Computed properties of BiTaPI (P3m1)

This crystal was built from BiSbPI (P3m1; itself made from BiTe by substitution) by replacing Sb by Ta.

Method
The geometry is from PBE+D3(BJ) (VASP, 450 eV cutoff) under symmetry constraints.

Computing times, on virtual CPUs of a shared server
Method | k-points | One run
PBE+D3(BJ) (VASP) | 9×9×1 | 3.2 min on 1 CPU
One run is the wall time to compute the 12-atom cell from scratch, at fixed geometry with those k-points, plus any analysis of its bands, orbitals and charges, which differs between methods.

An atom moved by 0.9 Å as the cell relaxed, so its bonds may not be those that it was built with. A machine-learned potential finds that this structure, once disturbed, distorts and gains at least 164 meV per atom. The density of states is a broadened average over interpolated bands, and can be 20% or more from the value at the Fermi level itself. The formation energy's elemental references include the I2 molecule and orthorhombic P.

Structure
The crystal is trigonal (P3m1). Its primitive cell in extended XYZ format, in Å:
12
Lattice="3.5101 0 0 -1.7551 3.0399 0 0 0 27.1322" pbc="T T T"
P 0 2.027 2.103
P 0 0 15.887
P 1.755 1.013 6.499
Ta 0 2.027 7.784
Ta 1.755 1.013 12.402
Ta 0 2.027 14.341
I 1.755 1.013 26.541
I 0 0 10.188
I 0 2.027 21.123
Bi 1.755 1.013 18.193
Bi 0 0 23.951
Bi 0 0 3.779

Properties
Method | Formation energy (eV/atom) | Volume per atom (Å³) | Density of states within 0.4 eV of E_F (states/eV per atom)
PBE+D3(BJ) | 0.087 | 24.13 | 0.68

It has no band gap in PBE+D3(BJ).

Stability
In PBE+D3(BJ) it is unstable against its elements.